Relaxed structures: Ta2NbCo9

Hydrostatic pressure was applied to Ta2NbCo9. The atoms and the lattice relaxed at each pressure.

Ta2NbCo9 (P-3m1), at 2.5 GPa, relaxed in r2SCAN (VASP):
{"group": "P-3m1", "cell": {"a": 5.078, "c": 6.22}, "sites": [["Co", "3e", 0, 0.5, 0], ["Co", "6i", 0.1666, 0.3331, 0.3331], ["Nb", "1a", 0, 0, 0], ["Ta", "2d", "1/3", "2/3", 0.6669]]}

Ta2NbCo9 (P-3m1), at 2.5 GPa, relaxed in PBEsol (VASP):
{"group": "P-3m1", "cell": {"a": 5.056, "c": 6.193}, "sites": [["Co", "3e", 0, 0.5, 0], ["Co", "6i", 0.1665, 0.3331, 0.333], ["Nb", "1a", 0, 0, 0], ["Ta", "2d", "1/3", "2/3", 0.6669]]}

Ta2NbCo9 (P-3m1), at 5 GPa, relaxed in r2SCAN (VASP):
{"group": "P-3m1", "cell": {"a": 5.063, "c": 6.201}, "sites": [["Co", "3e", 0, 0.5, 0], ["Co", "6i", 0.1666, 0.3331, 0.3331], ["Nb", "1a", 0, 0, 0], ["Ta", "2d", "1/3", "2/3", 0.6668]]}

Ta2NbCo9 (P-3m1), at 5 GPa, relaxed in PBEsol (VASP):
{"group": "P-3m1", "cell": {"a": 5.041, "c": 6.175}, "sites": [["Co", "3e", 0, 0.5, 0], ["Co", "6i", 0.1665, 0.3331, 0.333], ["Nb", "1a", 0, 0, 0], ["Ta", "2d", "1/3", "2/3", 0.6668]]}

Ta2NbCo9 (P-3m1), at 7.5 GPa, relaxed in r2SCAN (VASP):
{"group": "P-3m1", "cell": {"a": 5.048, "c": 6.184}, "sites": [["Co", "3e", 0, 0.5, 0], ["Co", "6i", 0.1666, 0.3331, 0.3331], ["Nb", "1a", 0, 0, 0], ["Ta", "2d", "1/3", "2/3", 0.6668]]}

Ta2NbCo9 (P-3m1), at 7.5 GPa, relaxed in PBEsol (VASP):
{"group": "P-3m1", "cell": {"a": 5.027, "c": 6.157}, "sites": [["Co", "3e", 0, 0.5, 0], ["Co", "6i", 0.1665, 0.333, 0.333], ["Nb", "1a", 0, 0, 0], ["Ta", "2d", "1/3", "2/3", 0.6668]]}

Ta2NbCo9 (P-3m1), at 10 GPa, relaxed in r2SCAN (VASP):
{"group": "P-3m1", "cell": {"a": 5.034, "c": 6.167}, "sites": [["Co", "3e", 0, 0.5, 0], ["Co", "6i", 0.1665, 0.3331, 0.3331], ["Nb", "1a", 0, 0, 0], ["Ta", "2d", "1/3", "2/3", 0.6668]]}

Ta2NbCo9 (P-3m1), at 10 GPa, relaxed in PBEsol (VASP):
{"group": "P-3m1", "cell": {"a": 5.013, "c": 6.141}, "sites": [["Co", "3e", 0, 0.5, 0], ["Co", "6i", 0.1665, 0.333, 0.333], ["Nb", "1a", 0, 0, 0], ["Ta", "2d", "1/3", "2/3", 0.6668]]}
